Relaxed structures: Sc4GeTe4

In Sc4GeTe4, one Te atom in 24 (4-fold site) was replaced by Sb, I or Bi. All runs used one cell of 54 atoms, in which the atoms and the lattice relaxed.

Sc4GeTe4 (C2/m), relaxed in PBEsol:
{"group": "C2/m", "cell": {"a": 13.448, "b": 4.001, "c": 9.887, "beta": 120.21}, "sites": [["Ge", "2a", 0, 0, 0], ["Sc", "4i", 0.0912, 0.5, 0.9083], ["Sc", "4i", 0.1912, 0, 0.2905], ["Te", "4i", 0.0994, 0.5, 0.4054], ["Te", "4i", 0.1927, 0, 0.7956]]}

Sc4GeTe4 (C2/m), relaxed in HSE06:
{"group": "C2/m", "cell": {"a": 13.667, "b": 4.067, "c": 10.068, "beta": 120.4}, "sites": [["Ge", "2a", 0, 0, 0], ["Sc", "4i", 0.0889, 0.5, 0.908], ["Sc", "4i", 0.1915, 0, 0.2885], ["Te", "4i", 0.1028, 0.5, 0.4016], ["Te", "4i", 0.1951, 0, 0.8003]]}

Sb substituting for Te (4-fold site) in Sc4GeTe4 (C2/m), 1 in 24, relaxed in r2SCAN:
54
Lattice="1.7554 6.1112 8.6948 -1.7554 6.1112 -8.6948 -13.7051 0 -0.0103" pbc="T T T"
Sc -10.292 6.111 -7.899
Te -5.453 6.111 -6.977
Sc -14.306 6.111 -6.197
Te -2.395 4.075 -5.208
Te -9.247 6.111 -5.208
Te -2.395 8.147 -5.208
Te -6.212 4.077 -3.496
Te -13.066 6.111 -3.499
Te -6.212 8.145 -3.496
Sc -8.007 2.014 -2.537
Sc -1.157 4.073 -2.508
Sc -8.004 6.111 -2.506
Sc -1.157 8.149 -2.508
Sc -8.007 10.209 -2.537
Te -3.154 2.042 -1.748
Te -10.01 4.073 -1.736
Te -3.156 6.111 -1.736
Te -10.01 8.15 -1.736
Te -3.154 10.18 -1.748
Sc -12.007 2.038 -0.814
Sc -5.167 4.076 -0.805
Sc -12.005 6.111 -0.813
Sc -5.167 8.146 -0.805
Sc -12.007 10.185 -0.814
Ge -0.003 0 0
Ge -6.855 2.043 -0.001
Ge 0 4.075 0.001
Ge -6.848 6.111 0.007
Ge 0 8.147 0.001
Ge -6.855 10.18 -0.001
Sc -1.701 2.035 0.798
Sc -8.537 4.075 0.803
Sc -1.695 6.111 0.804
Sc -8.537 8.147 0.803
Sc -1.701 10.187 0.798
Te -10.55 2.037 1.729
Te -3.692 4.071 1.731
Te -10.549 6.111 1.732
Te -3.692 8.151 1.731
Te -10.55 10.186 1.729
Sc -5.696 2.033 2.499
Sc -12.552 4.075 2.499
Sc -12.552 8.148 2.499
Sc -5.696 10.189 2.499
Sc -5.676 6.111 2.581
Te -7.503 4.06 3.486
Te -0.644 6.111 3.49
Te -7.503 8.162 3.486
Te -11.311 4.075 5.195
Sb -4.438 6.111 5.194
Te -11.311 8.148 5.195
Sc 0.598 6.111 6.186
Te -8.271 6.111 6.963
Sc -3.417 6.111 7.841

Sb substituting for Te (4-fold site) in Sc4GeTe4 (C2/m), 1 in 24, relaxed in PBEsol:
54
Lattice="1.7349 5.999 8.5409 -1.7349 5.999 -8.5409 -13.4498 0 -0.0295" pbc="T T T"
Sc -10.141 5.999 -7.775
Te -5.348 5.999 -6.81
Sc -14.063 5.999 -6.087
Te -2.421 4.001 -5.085
Te -9.144 5.999 -5.093
Te -2.421 7.997 -5.085
Te -6.038 3.998 -3.474
Te -12.764 5.999 -3.488
Te -6.038 8 -3.474
Sc -7.851 1.985 -2.514
Sc -1.123 3.998 -2.484
Sc -7.842 5.999 -2.49
Sc -1.123 8 -2.484
Sc -7.851 10.014 -2.514
Te -3.114 2.003 -1.765
Te -9.835 3.996 -1.762
Te -3.113 5.999 -1.751
Te -9.835 8.002 -1.762
Te -3.114 9.995 -1.765
Sc -11.761 2 -0.81
Sc -5.041 4.001 -0.791
Sc -11.761 5.999 -0.809
Sc -5.041 7.997 -0.791
Sc -11.761 9.998 -0.81
Ge -0.004 0 -0.001
Ge -6.726 2.004 -0.014
Ge 0 4 0
Ge -6.721 5.999 -0.004
Ge 0 7.998 0
Ge -6.726 9.995 -0.014
Sc -1.694 1.999 0.773
Sc -8.405 3.999 0.772
Sc -1.686 5.999 0.779
Sc -8.405 8 0.772
Sc -1.694 9.999 0.773
Te -10.339 2 1.723
Te -3.609 3.998 1.743
Te -10.337 5.999 1.726
Te -3.609 8 1.743
Te -10.339 9.998 1.723
Sc -5.602 1.997 2.464
Sc -12.332 4.002 2.455
Sc -5.588 5.999 2.518
Sc -12.332 7.997 2.455
Sc -5.602 10.002 2.464
Te -7.418 3.99 3.446
Te -7.418 8.008 3.446
Te -0.699 5.999 3.463
Te -11.029 4 5.051
Sb -4.274 5.999 5.059
Te -11.029 7.998 5.051
Sc 0.613 5.999 6.057
Te -8.114 5.999 6.782
Sc -3.307 5.999 7.719

Sb substituting for Te (4-fold site) in Sc4GeTe4 (C2/m), 1 in 24, relaxed in HSE06:
54
Lattice="1.7486 6.089 8.6689 -1.7486 6.089 -8.6689 -13.683 0 -0.0041" pbc="T T T"
Sc -10.275 6.089 -7.872
Te -5.439 6.089 -6.955
Sc -14.283 6.089 -6.169
Te -2.391 4.06 -5.188
Te -9.231 6.089 -5.184
Te -2.391 8.118 -5.188
Te -6.198 4.062 -3.487
Te -13.042 6.089 -3.487
Te -6.198 8.116 -3.487
Sc -7.988 2.002 -2.531
Sc -1.152 4.058 -2.504
Sc -7.987 6.089 -2.497
Sc -1.152 8.12 -2.504
Sc -7.988 10.176 -2.531
Te -3.15 2.036 -1.746
Te -9.994 4.057 -1.73
Te -3.154 6.089 -1.733
Te -9.994 8.121 -1.73
Te -3.15 10.142 -1.746
Sc -11.986 2.03 -0.803
Sc -5.155 4.061 -0.799
Sc -11.982 6.089 -0.803
Sc -5.155 8.117 -0.799
Sc -11.986 10.148 -0.803
Ge -0.004 0 0
Ge -6.845 2.036 0.002
Ge 0.001 4.061 0.001
Ge -6.835 6.089 0.014
Ge 0.001 8.117 0.001
Ge -6.845 10.142 0.002
Sc -1.702 2.029 0.793
Sc -8.526 4.06 0.803
Sc -1.696 6.089 0.801
Sc -8.526 8.118 0.803
Sc -1.702 10.149 0.793
Te -10.531 2.029 1.733
Te -3.683 4.056 1.731
Te -10.529 6.089 1.735
Te -3.683 8.122 1.731
Te -10.531 10.148 1.733
Sc -5.69 2.027 2.499
Sc -12.535 4.06 2.502
Sc -12.535 8.117 2.502
Sc -5.69 10.151 2.499
Sc -5.672 6.089 2.583
Te -7.497 4.044 3.483
Te -0.649 6.089 3.485
Te -7.497 8.134 3.483
Te -11.293 4.06 5.181
Sb -4.418 6.089 5.173
Te -11.293 8.118 5.181
Sc 0.595 6.089 6.163
Te -8.266 6.089 6.945
Sc -3.415 6.089 7.817

I substituting for Te (4-fold site) in Sc4GeTe4 (C2/m), 1 in 24, relaxed in r2SCAN:
54
Lattice="1.7537 6.1123 8.7195 -1.7537 6.1123 -8.7195 -13.6761 0 -0.0136" pbc="T T T"
Ge -15.425 6.112 -8.731
Sc -10.277 6.112 -7.931
Te -5.425 6.112 -6.927
Sc -14.274 6.112 -6.22
Te -2.393 4.073 -5.214
Te -9.24 6.112 -5.234
Te -2.393 8.152 -5.214
Te -6.196 4.06 -3.51
Te -13.035 6.112 -3.514
Te -6.196 8.165 -3.51
Sc -7.999 6.112 -2.555
Sc -8.034 2.104 -2.473
Sc -1.151 4.075 -2.511
Sc -1.151 8.15 -2.511
Sc -8.034 10.121 -2.473
Te -9.997 4.084 -1.755
Te -9.997 8.14 -1.755
Te -3.154 2.028 -1.725
Te -3.15 6.112 -1.745
Te -3.154 10.197 -1.725
Sc -12 2.034 -0.817
Sc -5.149 4.07 -0.82
Sc -12.015 6.112 -0.814
Sc -5.149 8.154 -0.82
Sc -12 10.191 -0.817
Ge -6.86 6.112 -0.055
Ge -6.833 2.032 -0.014
Ge -0.002 4.071 0.001
Ge -0.002 8.154 0.001
Ge -6.833 10.192 -0.014
Sc -1.672 2.038 0.813
Sc -8.532 4.072 0.796
Sc -1.68 6.112 0.8
Sc -8.532 8.152 0.796
Sc -1.672 10.186 0.813
Te -10.523 2.038 1.725
Te -3.693 4.081 1.737
Te -10.527 6.112 1.716
Te -3.693 8.143 1.737
Te -10.523 10.187 1.725
Sc -5.72 6.112 2.353
Sc -5.691 2.047 2.513
Sc -12.521 4.073 2.499
Sc -12.521 8.151 2.499
Sc -5.691 10.177 2.513
Te -7.457 4.102 3.492
Te -0.638 6.112 3.502
Te -7.457 8.122 3.492
Te -11.278 4.075 5.205
I -4.408 6.112 5.21
Te -11.278 8.15 5.205
Sc 0.609 6.112 6.209
Te -8.208 6.112 6.95
Sc -3.351 6.112 8.019

I substituting for Te (4-fold site) in Sc4GeTe4 (C2/m), 1 in 24, relaxed in PBEsol:
54
Lattice="1.7306 6.0016 8.5636 -1.7306 6.0016 -8.5636 -13.4328 0 -0.0261" pbc="T T T"
Ge -15.157 6.002 -8.587
Sc -10.128 6.002 -7.807
Te -5.321 6.002 -6.768
Sc -14.039 6.002 -6.103
Te -2.414 3.999 -5.089
Te -9.141 6.002 -5.119
Te -2.414 8.004 -5.089
Te -6.029 3.989 -3.484
Te -12.748 6.002 -3.494
Te -6.029 8.014 -3.484
Sc -7.873 2.058 -2.461
Sc -1.119 4 -2.485
Sc -7.847 6.002 -2.534
Sc -1.119 8.003 -2.485
Sc -7.873 9.945 -2.461
Te -9.838 4.013 -1.774
Te -3.108 6.002 -1.757
Te -9.838 7.99 -1.774
Te -3.11 1.992 -1.737
Te -3.11 10.011 -1.737
Sc -11.755 1.998 -0.808
Sc -5.034 3.998 -0.802
Sc -11.772 6.002 -0.805
Sc -5.034 8.005 -0.802
Sc -11.755 10.006 -0.808
Ge -6.737 6.002 -0.059
Ge -6.711 1.995 -0.019
Ge -0.002 3.996 0.001
Ge -0.002 8.007 0.001
Ge -6.711 10.008 -0.019
Sc -1.669 2 0.794
Sc -8.405 4 0.763
Sc -1.676 6.002 0.779
Sc -8.405 8.004 0.763
Sc -1.669 10.003 0.794
Te -10.32 2 1.727
Te -3.611 4.006 1.742
Te -10.326 6.002 1.719
Te -3.611 7.997 1.742
Te -10.32 10.003 1.727
Sc -5.626 6.002 2.343
Sc -5.6 2.008 2.48
Sc -12.308 3.999 2.459
Sc -12.308 8.004 2.459
Sc -5.6 9.995 2.48
Te -7.385 4.024 3.453
Te -0.677 6.002 3.468
Te -7.385 7.979 3.453
Te -11.014 4.001 5.069
I -4.285 6.002 5.082
Te -11.014 8.003 5.069
Sc 0.618 6.002 6.08
Te -8.075 6.002 6.776
Sc -3.262 6.002 7.868

I substituting for Te (4-fold site) in Sc4GeTe4 (C2/m), 1 in 24, relaxed in HSE06:
54
Lattice="1.7454 6.095 8.6947 -1.7454 6.095 -8.6947 -13.6422 0 -0.0074" pbc="T T T"
Ge -15.383 6.095 -8.699
Sc -10.25 6.095 -7.909
Te -5.403 6.095 -6.896
Sc -14.238 6.095 -6.193
Te -2.386 4.061 -5.194
Te -9.217 6.095 -5.214
Te -2.386 8.129 -5.194
Te -6.178 4.047 -3.501
Te -12.999 6.095 -3.502
Te -6.178 8.143 -3.501
Sc -7.979 6.095 -2.551
Sc -8.012 2.099 -2.465
Sc -1.145 4.063 -2.506
Sc -1.145 8.127 -2.506
Sc -8.012 10.091 -2.465
Te -3.15 2.021 -1.721
Te -9.977 4.074 -1.749
Te -3.145 6.095 -1.742
Te -9.977 8.116 -1.749
Te -3.15 10.169 -1.721
Sc -11.969 2.029 -0.806
Sc -5.134 4.06 -0.812
Sc -11.986 6.095 -0.803
Sc -5.134 8.13 -0.812
Sc -11.969 10.161 -0.806
Ge -6.845 6.095 -0.055
Ge -6.815 2.026 -0.012
Ge -0.003 4.059 0.001
Ge -0.003 8.131 0.001
Ge -6.815 10.164 -0.012
Sc -1.669 2.032 0.81
Sc -8.513 4.061 0.794
Sc -1.676 6.095 0.796
Sc -8.513 8.129 0.794
Sc -1.669 10.158 0.81
Te -10.493 2.032 1.727
Te -3.681 4.07 1.739
Te -10.498 6.095 1.719
Te -3.681 8.12 1.739
Te -10.493 10.158 1.727
Sc -5.707 6.095 2.348
Sc -5.678 2.04 2.51
Sc -12.493 4.062 2.501
Sc -12.493 8.128 2.501
Sc -5.678 10.15 2.51
Te -7.439 4.092 3.489
Te -0.638 6.095 3.496
Te -7.439 8.098 3.489
Te -11.251 4.063 5.192
I -4.404 6.095 5.197
Te -11.251 8.127 5.192
Sc 0.607 6.095 6.189
Te -8.194 6.095 6.929
Sc -3.342 6.095 8.005

Bi substituting for Te (4-fold site) in Sc4GeTe4 (C2/m), 1 in 24, relaxed in r2SCAN:
54
Lattice="1.758 6.1104 8.7045 -1.758 6.1104 -8.7045 -13.7096 0 -0.0136" pbc="T T T"
Ge -1.761 6.11 -8.701
Sc -10.298 6.11 -7.909
Te -5.45 6.11 -6.965
Sc -14.313 6.11 -6.204
Te -2.395 4.073 -5.211
Te -9.253 6.11 -5.217
Te -2.395 8.148 -5.211
Te -6.217 4.069 -3.504
Te -13.072 6.11 -3.503
Te -6.217 8.152 -3.504
Sc -8.03 2.026 -2.531
Sc -1.157 4.072 -2.508
Sc -8.012 6.11 -2.518
Sc -1.157 8.149 -2.508
Sc -8.03 10.194 -2.531
Te -3.152 2.041 -1.741
Te -10.016 4.074 -1.739
Te -3.158 6.11 -1.738
Te -10.016 8.147 -1.739
Te -3.152 10.18 -1.741
Sc -12.015 2.037 -0.816
Sc -5.172 4.075 -0.811
Sc -12.017 6.11 -0.814
Sc -5.172 8.145 -0.811
Sc -12.015 10.184 -0.816
Ge -6.859 2.042 -0.005
Ge 0 4.074 0.003
Ge -6.858 6.11 -0.009
Ge 0 8.146 0.003
Ge -6.859 10.179 -0.005
Sc -1.698 2.034 0.803
Sc -8.542 4.074 0.802
Sc -1.694 6.11 0.803
Sc -8.542 8.147 0.802
Sc -1.698 10.186 0.803
Te -10.555 2.036 1.727
Te -3.697 4.07 1.725
Te -10.553 6.11 1.729
Te -3.697 8.151 1.725
Te -10.555 10.185 1.727
Sc -5.702 2.034 2.497
Sc -12.555 4.074 2.499
Sc -5.696 6.11 2.535
Sc -12.555 8.147 2.499
Sc -5.702 10.187 2.497
Te -7.503 4.063 3.487
Te -0.642 6.11 3.494
Te -7.503 8.157 3.487
Te -11.314 4.074 5.199
Bi -4.353 6.11 5.158
Te -11.314 8.147 5.199
Sc 0.603 6.11 6.197
Te -8.27 6.11 6.968
Sc -3.403 6.11 7.887

Bi substituting for Te (4-fold site) in Sc4GeTe4 (C2/m), 1 in 24, relaxed in PBEsol:
54
Lattice="1.7368 5.9965 8.552 -1.7368 5.9965 -8.552 -13.4558 0 -0.0312" pbc="T T T"
Ge -1.738 5.996 -8.549
Sc -10.148 5.996 -7.787
Te -5.343 5.996 -6.793
Sc -14.071 5.996 -6.095
Te -2.421 3.997 -5.087
Te -9.152 5.996 -5.103
Te -2.421 7.996 -5.087
Te -6.043 3.983 -3.483
Te -12.771 5.996 -3.492
Te -6.043 8.01 -3.483
Sc -7.881 2.001 -2.505
Sc -1.123 3.996 -2.484
Sc -7.852 5.996 -2.506
Sc -1.123 7.997 -2.484
Sc -7.881 9.992 -2.505
Te -3.111 2 -1.755
Te -9.844 3.999 -1.765
Te -3.116 5.996 -1.753
Te -9.844 7.994 -1.765
Te -3.111 9.993 -1.755
Sc -11.77 1.998 -0.811
Sc -5.046 4 -0.797
Sc -11.777 5.996 -0.809
Sc -5.046 7.993 -0.797
Sc -11.77 9.995 -0.811
Ge -6.73 2.001 -0.018
Ge -0.001 3.997 0.003
Ge -6.734 5.996 -0.024
Ge -0.001 7.996 0.003
Ge -6.73 9.992 -0.018
Sc -1.689 1.996 0.781
Sc -8.413 3.996 0.772
Sc -1.684 5.996 0.778
Sc -8.413 7.997 0.772
Sc -1.689 9.997 0.781
Te -10.345 2 1.724
Te -3.615 3.996 1.736
Te -10.344 5.996 1.722
Te -3.615 7.997 1.736
Te -10.345 9.993 1.724
Sc -5.609 1.996 2.462
Sc -12.337 3.999 2.457
Sc -5.608 5.996 2.466
Sc -12.337 7.994 2.457
Sc -5.609 9.997 2.462
Te -7.417 3.994 3.447
Te -7.417 7.999 3.447
Te -0.698 5.996 3.469
Bi -4.185 5.996 5.025
Te -11.033 3.998 5.057
Te -11.033 7.995 5.057
Sc 0.62 5.996 6.071
Te -8.115 5.996 6.787
Sc -3.288 5.996 7.775

Bi substituting for Te (4-fold site) in Sc4GeTe4 (C2/m), 1 in 24, relaxed in HSE06:
54
Lattice="1.7505 6.0882 8.6797 -1.7505 6.0882 -8.6797 -13.689 0 -0.0058" pbc="T T T"
Ge -1.754 6.088 -8.676
Sc -10.28 6.088 -7.883
Te -5.436 6.088 -6.941
Sc -14.29 6.088 -6.176
Te -2.39 4.058 -5.192
Te -9.237 6.088 -5.193
Te -2.39 8.119 -5.192
Te -6.205 4.051 -3.494
Te -13.049 6.088 -3.49
Te -6.205 8.125 -3.494
Sc -8.014 2.013 -2.523
Sc -1.152 4.058 -2.503
Sc -7.997 6.088 -2.51
Sc -1.152 8.119 -2.503
Sc -8.014 10.164 -2.523
Te -3.149 2.034 -1.737
Te -10.001 4.058 -1.732
Te -3.156 6.088 -1.735
Te -10.001 8.119 -1.732
Te -3.149 10.142 -1.737
Sc -11.997 2.029 -0.803
Sc -5.16 4.06 -0.804
Sc -11.997 6.088 -0.803
Sc -5.16 8.117 -0.804
Sc -11.997 10.147 -0.803
Ge -6.85 2.035 -0.001
Ge 0 4.06 0.003
Ge -6.847 6.088 -0.004
Ge 0 8.116 0.003
Ge -6.85 10.142 -0.001
Sc -1.699 2.028 0.799
Sc -8.532 4.059 0.804
Sc -1.694 6.088 0.8
Sc -8.532 8.118 0.804
Sc -1.699 10.149 0.799
Te -10.537 2.029 1.732
Te -3.689 4.055 1.725
Te -10.535 6.088 1.732
Te -3.689 8.122 1.725
Te -10.537 10.148 1.732
Sc -5.697 2.028 2.497
Sc -12.539 4.059 2.503
Sc -5.692 6.088 2.537
Sc -12.539 8.117 2.503
Sc -5.697 10.149 2.497
Te -7.497 4.048 3.485
Te -0.645 6.088 3.488
Te -7.497 8.128 3.485
Bi -4.332 6.088 5.138
Te -11.298 4.059 5.188
Te -11.298 8.117 5.188
Sc 0.599 6.088 6.175
Te -8.269 6.088 6.953
Sc -3.402 6.088 7.867
